Crystal record: Ba2Al2O5 (P4/mmm)

Ba2Al2O5 was modelled from Ba2Sc2O5 (P4/mmm) by replacing Sc by Al.

Method
VASP relaxed the cell in HSE06, with PBE PAW potentials (O, Al, Ba_sv_GW), a 520 eV cutoff, Gaussian smearing of 0.02 eV, 25% exact exchange screened at 0.2 1/Å, and energies, forces and stresses corrected to twice the k-points along each axis by r2SCAN's change. That geometry also served for TASK (GPAW). A copy was also relaxed with r2SCAN (VASP) and the machine-learned potential MACE-MPA-0.

Computing times, on virtual CPUs of a shared Intel Xeon server
Method | k-points | One run
HSE06 (VASP) | 3×3×2 | not given
r2SCAN (VASP) | 6×6×3 | not given
r2SCAN (Quantum ESPRESSO) | 6×6×3 | 5.4 min on 2 CPUs
TASK (GPAW) | 6×6×3 | not given
DD-PBE0 (VASP) | 4×4×2 | not given
MACE-MPA-0 | n/a | under 1 s on 1 CPU
One run is the wall time to compute the 9-atom cell from scratch, at fixed geometry with those k-points, plus any analysis of its bands, orbitals and charges, which differs between methods. One run of DD-PBE0 (VASP) leaves out the run for its permittivity. Semilocal runs correct the energies, forces and stresses of HSE06 (VASP) for a coarse k-mesh, and a single run's time leaves them out.

A machine-learned potential finds that this structure, once disturbed, distorts and gains at least 154 meV per atom. TASK is a meta-GGA for band gaps, whose exchange depends strongly on the kinetic energy density, with LDA correlation. The HSE06 k-mesh is coarse, which can put its gap about 0.1 eV off.

Structure
The crystal is tetragonal (P4/mmm). Its primitive cell in fractional coordinates:
a, b, c = 3.827, 3.827, 8.128 Å; α, β, γ = 90°, 90°, 90°
O 0.5 0.5 0
O 0 0.5 0.2647
O 0 0.5 0.7353
O 0.5 0 0.2647
O 0.5 0 0.7353
Al 0.5 0.5 0.2214
Al 0.5 0.5 0.7786
Ba 0 0 0
Ba 0 0 0.5

Properties
Property | HSE06 | r2SCAN | MACE-MPA-0 | TASK
Band gap (eV) | 2.69 | 1.52 | n/a | 2.52
Formation energy (eV/atom) | −2.893 | −3.078 | −2.869 | n/a
Volume per atom (Å³) | 13.23 | 13.31 | 13.76 | n/a
Bulk modulus (GPa) | 142 | 141 | 127 | n/a
Harmonic-mean electron mass (m_e) | n/a | 0.683 | n/a | 0.674
Shear modulus (GPa) | 77 | 80 | 74 | n/a
Highest TO phonon at Γ (cm⁻¹) | n/a | n/a | 759 | n/a

In HSE06 the gap is direct.

Stability
At 0 K, PBEsol in the program VASP finds no imaginary vibration at the zone centre, though MACE-MPA-0 finds it unstable, with imaginary vibration in a supercell of 36 atoms (down to 82i cm⁻¹).